Relaxed structures: Y2Zr2N3

One point defect at a time was put into Y2Zr2N3: N vacancy (next to 3 Y and 3 Zr); Zr-on-Y antisite. The perfect cell has 35 atoms. Its lattice was held, and the atoms relaxed.

Y2Zr2N3 (P-1), relaxed in r2SCAN:
{"group": "P-1", "cell": {"a": 3.401, "b": 5.755, "c": 5.981, "alpha": 75.62, "beta": 73.48, "gamma": 90.0}, "sites": [["N", "1a", 0, 0, 0], ["N", "2i", 0.2512, 0.7415, 0.4975], ["Y", "2i", 0.3803, 0.1437, 0.24], ["Zr", "2i", 0.1406, 0.3516, 0.7188]]}

Y2Zr2N3 (P-1), relaxed in PBEsol:
{"group": "P-1", "cell": {"a": 3.369, "b": 5.718, "c": 5.915, "alpha": 75.99, "beta": 73.45, "gamma": 90.0}, "sites": [["N", "1a", 0, 0, 0], ["N", "2i", 0.2514, 0.7408, 0.497], ["Y", "2i", 0.379, 0.1397, 0.2413], ["Zr", "2i", 0.1405, 0.3523, 0.7191]]}

A neutral N vacancy (next to 3 Y and 3 Zr) in Y2Zr2N3 (P-1), 35-atom cell, relaxed in r2SCAN:
34
Lattice="-5.7338 5.101 0.0043 -4.2472 -5.101 -5.5556 -1.4866 -6.8014 5.5599" pbc="T T T"
N -9.969 0.001 -5.531
Y -5.842 -3.403 -4.763
N -7.516 -1.704 -4.106
Zr -8.866 -0.001 -3.652
Zr -8.892 -3.397 -3.58
Zr -6.807 -5.091 -1.952
Zr -6.764 -1.771 -1.979
Zr -6.754 1.779 -1.979
N -8.2 -6.8 -1.428
N -8.224 -3.41 -1.429
N -2.489 -1.683 -1.423
Y -4.206 -6.868 -0.773
Y -9.87 -5.108 -0.794
Y -4.204 -3.349 -0.783
Y -4.161 0.012 -0.787
N -5.736 -8.508 0.002
N -5.711 -5.107 -0.011
N -5.74 -1.697 0.003
N -5.737 1.71 -0.016
Y -7.325 -6.798 0.805
Y -7.338 -3.391 0.802
Y -1.604 -1.71 0.792
Y -7.276 0.005 0.852
N -3.28 -6.792 1.433
N -9.005 -5.099 1.446
N -3.266 -3.407 1.439
N -3.273 -0.007 1.435
Zr -4.635 -5.101 1.949
Zr -4.654 -8.514 1.995
Zr -4.642 -1.692 1.975
Zr -2.586 -6.812 3.603
Zr -2.578 -3.406 3.598
N -3.953 -5.103 4.121
Y -5.63 -3.4 4.763

A neutral N vacancy (next to 3 Y and 3 Zr) in Y2Zr2N3 (P-1), 35-atom cell, relaxed in PBEsol:
34
Lattice="-5.6701 5.054 -0.0112 -4.2149 -5.054 -5.5414 -1.4552 -6.7387 5.5302" pbc="T T T"
N -9.873 0 -5.535
Y -5.793 -3.369 -4.776
N -7.445 -1.684 -4.101
Zr -8.796 -0.001 -3.654
Zr -8.806 -3.364 -3.587
Zr -6.737 -5.044 -1.966
Zr -6.69 -1.755 -1.991
Zr -6.681 1.762 -1.99
N -8.106 -6.738 -1.447
N -8.13 -3.374 -1.448
N -2.46 -1.677 -1.428
Y -4.156 -6.8 -0.765
Y -9.76 -5.059 -0.796
Y -4.155 -3.32 -0.771
Y -4.108 0.01 -0.777
N -5.67 -8.427 -0.013
N -5.647 -5.059 -0.027
N -5.676 -1.681 -0.013
N -5.675 1.692 -0.032
Y -7.247 -6.735 0.764
Y -7.257 -3.363 0.761
Y -1.586 -1.693 0.764
Y -7.2 0.004 0.805
N -3.239 -6.731 1.419
N -8.906 -5.056 1.422
N -3.231 -3.375 1.428
N -3.238 -0.007 1.424
Zr -4.582 -5.055 1.933
Zr -4.597 -8.434 1.972
Zr -4.589 -1.678 1.956
Zr -2.541 -6.75 3.575
Zr -2.535 -3.375 3.572
N -3.892 -5.054 4.086
Y -5.551 -3.37 4.748

A neutral Zr-on-Y antisite in Y2Zr2N3 (P-1), 35-atom cell, relaxed in r2SCAN:
35
Lattice="-5.7338 5.101 0.0043 -4.2472 -5.101 -5.5556 -1.4866 -6.8014 5.5599" pbc="T T T"
Y -5.832 -3.39 -4.757
N -7.45 -1.657 -4.148
Zr -8.872 -3.383 -3.602
Zr -8.869 0.005 -3.606
Zr -6.802 -1.69 -1.961
Zr -6.809 1.694 -1.964
Zr -6.835 -5.104 -1.947
N -8.206 -6.795 -1.375
N -8.2 -3.385 -1.435
N -2.472 -1.714 -1.434
N -8.192 0 -1.436
Y -4.149 -6.802 -0.798
Y -9.885 -5.087 -0.784
Y -4.149 -3.416 -0.785
Y -4.141 -0.008 -0.784
N -5.731 -11.898 0.005
N -5.777 -8.456 0.024
N -5.778 -5.147 0.027
N -5.726 -1.704 0.009
N -5.726 1.701 -0.003
Zr -7.361 -6.799 0.747
Y -7.331 -3.407 0.801
Y -1.588 -1.702 0.803
Y -7.324 0 0.805
N -3.261 -6.8 1.433
N -8.949 -5.134 1.413
N -3.272 -3.414 1.441
N -3.256 0.002 1.437
Zr -4.657 -8.492 1.962
Zr -4.674 -5.129 1.968
Zr -4.645 -1.704 1.976
Zr -2.58 -6.808 3.605
Zr -2.593 -3.396 3.609
N -3.963 -5.108 4.125
Y -5.628 -3.396 4.774

A neutral Zr-on-Y antisite in Y2Zr2N3 (P-1), 35-atom cell, relaxed in PBEsol:
35
Lattice="-5.6701 5.054 -0.0112 -4.2149 -5.054 -5.5414 -1.4552 -6.7387 5.5302" pbc="T T T"
Y -5.783 -3.358 -4.773
N -7.381 -1.642 -4.145
Zr -8.782 -3.348 -3.607
Zr -8.78 0.005 -3.609
Zr -6.763 -5.055 -1.96
Zr -6.73 -1.674 -1.972
Zr -6.737 1.677 -1.975
N -8.107 -3.353 -1.454
N -8.103 -0.001 -1.454
N -8.116 -6.731 -1.397
N -2.444 -1.699 -1.436
Y -4.104 -6.738 -0.782
Y -9.78 -5.037 -0.785
Y -4.105 -3.386 -0.77
Y -4.095 -0.008 -0.768
N -5.668 -11.788 -0.01
N -5.714 -8.376 0.011
N -5.715 -5.102 0.015
N -5.663 -1.689 -0.005
N -5.663 1.685 -0.017
Zr -7.278 -6.736 0.69
Y -7.248 -3.377 0.755
Y -1.57 -1.688 0.771
Y -7.242 -0.001 0.759
N -3.226 -6.739 1.422
N -8.85 -5.086 1.386
N -3.237 -3.383 1.431
N -3.221 0.001 1.427
Zr -4.596 -8.418 1.944
Zr -4.615 -5.081 1.95
Zr -4.59 -1.687 1.959
Zr -2.54 -6.746 3.579
Zr -2.553 -3.366 3.582
N -3.903 -5.061 4.093
Y -5.553 -3.364 4.757
